Relaxed structures: MnPS3

Biaxial strain was applied to a sheet of MnPS3 in its plane. Positive strain is tensile. Only the atoms relaxed in the strained cells.

A sheet of MnPS3, -1.5% biaxial strain in its plane, spin-polarized, relaxed in PBE (GPAW):
10
Lattice="5.9952 -0.0022 0 -2.9957 5.1931 0 0 0 16.2352" pbc="T T F"
S 4.019 -0.002 6.475
S 0.989 1.711 6.475
S -2.008 3.482 6.475
P 0 0 7.007
Mn 2.998 1.73 8.118
Mn 0.001 3.461 8.118
P 0 0 9.228
S 1.976 -0.001 9.76
S -0.987 1.711 9.76
S 2.011 3.48 9.76

A sheet of MnPS3, -0.75% biaxial strain in its plane, spin-polarized, relaxed in PBE (GPAW):
10
Lattice="6.0408 -0.0023 0 -3.0185 5.2326 0 0 0 16.2352" pbc="T T F"
S 4.06 -0.002 6.484
S 0.991 1.715 6.484
S -2.029 3.517 6.484
P 0 0 7.009
Mn 3.021 1.743 8.118
Mn 0.001 3.488 8.118
P 0 0 9.226
S 1.981 -0.001 9.751
S -0.99 1.716 9.751
S 2.031 3.515 9.751

A sheet of MnPS3, +0.75% biaxial strain in its plane, spin-polarized, relaxed in PBE (GPAW):
10
Lattice="6.1321 -0.0023 0 -3.0641 5.3117 0 0 0 16.2352" pbc="T T F"
S 4.141 -0.002 6.502
S 0.996 1.724 6.502
S -2.069 3.587 6.502
P 0 0 7.013
Mn 3.067 1.769 8.118
Mn 0.001 3.54 8.118
P 0 0 9.222
S 1.991 -0.001 9.734
S -0.995 1.725 9.734
S 2.072 3.586 9.734

A sheet of MnPS3, +1.5% biaxial strain in its plane, spin-polarized, relaxed in PBE (GPAW):
10
Lattice="6.1778 -0.0023 0 -3.0869 5.3513 0 0 0 16.2352" pbc="T T F"
S 4.182 -0.002 6.51
S 0.999 1.728 6.51
S -2.09 3.622 6.51
P 0 0 7.014
Mn 3.09 1.782 8.118
Mn 0.001 3.567 8.118
P 0 0 9.221
S 1.996 -0.001 9.726
S -0.997 1.729 9.726
S 2.092 3.621 9.726
